Relaxed structures: Pb2SeTe

The Se and Te atoms of Pb2SeTe were arranged in different patterns on the sites that they share. All patterns used one cell of 16 atoms with 8 of these sites, and the atoms and the lattice relaxed.

Pb2SeTe (P4/mmm), P2/m order with 67% unlike pairs, relaxed in PBEsol (GPAW):
{"group": "P4/mmm", "cell": {"a": 4.43, "c": 6.273}, "sites": [["Pb", "1b", 0, 0, 0.5], ["Pb", "1c", 0.5, 0.5, 0], ["Se", "1a", 0, 0, 0], ["Te", "1d", 0.5, 0.5, 0.5]]}

Pb2SeTe (Imma), relaxed in PBEsol (GPAW):
{"group": "Imma", "cell": {"a": 8.862, "b": 12.523, "c": 8.853}, "sites": [["Pb", "4e", 0, 0.25, 0.5116], ["Pb", "4e", 0, 0.25, 0.9895], ["Pb", "8g", 0.25, 0.0056, 0.75], ["Se", "4a", 0, 0, 0], ["Se", "4d", 0.25, 0.25, 0.75], ["Te", "4b", 0, 0, 0.5], ["Te", "4c", 0.25, 0.25, 0.25]]}

Pb2SeTe (C2/m), P2/m order with 50% unlike pairs, relaxed in PBEsol (GPAW):
{"group": "C2/m", "cell": {"a": 7.668, "b": 4.428, "c": 7.656, "beta": 109.51}, "sites": [["Pb", "4i", 0.2445, 0.5, 0.2335], ["Se", "2a", 0, 0, 0], ["Te", "2d", 0, 0.5, 0.5]]}
